Relaxed structures: TaNb4N5

In TaNb4N5, one N atom in 20 (site 1 of 3) was replaced by C or S. All runs used one cell of 40 atoms, in which the atoms and the lattice relaxed.

C substituting for N (site 1 of 3) in TaNb4N5 (P-6m2), 1 in 20, relaxed in PBEsol (VASP):
{"group": "P3m1", "cell": {"a": 5.873, "c": 14.284}, "sites": [["C", "1a", 0, 0, 0.6998], ["N", "1a", 0, 0, 0.0998], ["N", "1a", 0, 0, 0.3001], ["N", "1a", 0, 0, 0.4995], ["N", "1a", 0, 0, 0.9008], ["N", "3d", 0.0001, 0.5001, 0.0999], ["N", "3d", 0.0001, 0.5001, 0.3001], ["N", "3d", 0.5, 0.0001, 0.6998], ["N", "3d", 0.5009, 0.0018, 0.9011], ["N", "3d", 0.5009, 0.0018, 0.4992], ["Nb", "1c", "2/3", "1/3", 0.2004], ["Nb", "1c", "2/3", "1/3", 0.4002], ["Nb", "1c", "2/3", "1/3", 0.5999], ["Nb", "1c", "2/3", "1/3", 0.7996], ["Nb", "3d", 0.1666, 0.3332, 0.6001], ["Nb", "3d", 0.1666, 0.3333, 0.7994], ["Nb", "3d", 0.1666, 0.3333, 0.4002], ["Nb", "3d", 0.1667, 0.3334, 0.2003], ["Ta", "1c", "2/3", "1/3", 0], ["Ta", "3d", 0.1667, 0.3333, 0.9999]]}

S substituting for N (site 1 of 3) in TaNb4N5 (P-6m2), 1 in 20, relaxed in PBEsol (VASP):
{"group": "P3m1", "cell": {"a": 5.904, "c": 14.405}, "sites": [["N", "1a", 0, 0, 0.1004], ["N", "1a", 0, 0, 0.2992], ["N", "1a", 0, 0, 0.4969], ["N", "1a", 0, 0, 0.9035], ["N", "3d", 0.0038, 0.5019, 0.6999], ["N", "3d", 0.5001, 0.0002, 0.2993], ["N", "3d", 0.5001, 0.0003, 0.1004], ["N", "3d", 0.5011, 0.0021, 0.9034], ["N", "3d", 0.5012, 0.0025, 0.4971], ["Nb", "1c", "2/3", "1/3", 0.2003], ["Nb", "1c", "2/3", "1/3", 0.3985], ["Nb", "1c", "2/3", "1/3", 0.5994], ["Nb", "1c", "2/3", "1/3", 0.8002], ["Nb", "3d", 0.1662, 0.3324, 0.398], ["Nb", "3d", 0.1667, 0.3335, 0.2003], ["Nb", "3d", 0.173, 0.3459, 0.595], ["Nb", "3d", 0.173, 0.346, 0.8045], ["S", "1a", 0, 0, 0.6997], ["Ta", "1c", "2/3", "1/3", 0.0017], ["Ta", "3d", 0.1662, 0.3325, 0.0021]]}
